Relaxed structures: LaScTa2O8

A uniaxial stress strained LaScTa2O8 along [100]. Positive strain is tensile. Indices refer to the conventional cell of the ordered crystal (Cm). The atoms and the rest of the lattice relaxed, so that the only stress is the imposed one.

LaScTa2O8 (Cm), -2% uniaxial strain along [100], relaxed in PBEsol (VASP):
{"group": "Cm", "cell": {"a": 14.663, "b": 3.9, "c": 5.518, "beta": 93.91}, "sites": [["La", "2a", 0.1814, 0, 0.8494], ["O", "2a", 0.0334, 0.5, 0.9352], ["O", "2a", 0.0943, 0, 0.2476], ["O", "2a", 0.1745, 0.5, 0.5656], ["O", "2a", 0.2069, 0.5, 0.1014], ["O", "2a", 0.2983, 0, 0.5328], ["O", "2a", 0.3378, 0, 0.0339], ["O", "2a", 0.4011, 0.5, 0.7066], ["O", "2a", 0.4791, 0, 0.4511], ["Sc", "2a", 0.2976, 0.5, 0.3871], ["Ta", "2a", 0.0833, 0.5, 0.2841], ["Ta", "2a", 0.4123, 0, 0.772]]}

LaScTa2O8 (Cm), -1% uniaxial strain along [100], relaxed in PBEsol (VASP):
{"group": "Cm", "cell": {"a": 14.813, "b": 3.896, "c": 5.502, "beta": 93.91}, "sites": [["La", "2a", 0.1829, 0, 0.8488], ["O", "2a", 0.0315, 0.5, 0.9379], ["O", "2a", 0.0953, 0, 0.2483], ["O", "2a", 0.1748, 0.5, 0.5658], ["O", "2a", 0.2061, 0.5, 0.1003], ["O", "2a", 0.2988, 0, 0.5317], ["O", "2a", 0.3377, 0, 0.0337], ["O", "2a", 0.4002, 0.5, 0.7048], ["O", "2a", 0.4805, 0, 0.4534], ["Sc", "2a", 0.2965, 0.5, 0.3859], ["Ta", "2a", 0.0833, 0.5, 0.2845], ["Ta", "2a", 0.4122, 0, 0.7717]]}

LaScTa2O8 (Cm), +1% uniaxial strain along [100], relaxed in PBEsol (VASP):
{"group": "Cm", "cell": {"a": 15.112, "b": 3.888, "c": 5.476, "beta": 93.95}, "sites": [["La", "2a", 0.1861, 0, 0.8476], ["O", "2a", 0.0275, 0.5, 0.9445], ["O", "2a", 0.097, 0, 0.2489], ["O", "2a", 0.1755, 0.5, 0.5659], ["O", "2a", 0.2045, 0.5, 0.0984], ["O", "2a", 0.2997, 0, 0.5293], ["O", "2a", 0.3376, 0, 0.0324], ["O", "2a", 0.3987, 0.5, 0.7006], ["O", "2a", 0.4836, 0, 0.4592], ["Sc", "2a", 0.2945, 0.5, 0.384], ["Ta", "2a", 0.0832, 0.5, 0.2852], ["Ta", "2a", 0.412, 0, 0.7708]]}

LaScTa2O8 (Cm), +2% uniaxial strain along [100], relaxed in PBEsol (VASP):
{"group": "Cm", "cell": {"a": 15.261, "b": 3.883, "c": 5.467, "beta": 93.98}, "sites": [["La", "2a", 0.1878, 0, 0.847], ["O", "2a", 0.0254, 0.5, 0.9484], ["O", "2a", 0.0977, 0, 0.2487], ["O", "2a", 0.1758, 0.5, 0.5658], ["O", "2a", 0.2038, 0.5, 0.0977], ["O", "2a", 0.3001, 0, 0.528], ["O", "2a", 0.3376, 0, 0.0313], ["O", "2a", 0.3981, 0.5, 0.6981], ["O", "2a", 0.4853, 0, 0.4629], ["Sc", "2a", 0.2935, 0.5, 0.3832], ["Ta", "2a", 0.0832, 0.5, 0.2856], ["Ta", "2a", 0.4119, 0, 0.7702]]}

LaScTa2O8 (Cm), +2% uniaxial strain along [100], other dimensions held, relaxed in PBEsol (VASP):
{"group": "Cm", "cell": {"a": 15.262, "b": 3.892, "c": 5.488, "beta": 94.0}, "sites": [["La", "2a", 0.1881, 0, 0.848], ["O", "2a", 0.025, 0.5, 0.9495], ["O", "2a", 0.0976, 0, 0.2483], ["O", "2a", 0.1757, 0.5, 0.5661], ["O", "2a", 0.2038, 0.5, 0.0986], ["O", "2a", 0.3001, 0, 0.5275], ["O", "2a", 0.3375, 0, 0.0284], ["O", "2a", 0.3982, 0.5, 0.6973], ["O", "2a", 0.4858, 0, 0.4636], ["Sc", "2a", 0.293, 0.5, 0.3853], ["Ta", "2a", 0.0832, 0.5, 0.2851], ["Ta", "2a", 0.412, 0, 0.7691]]}
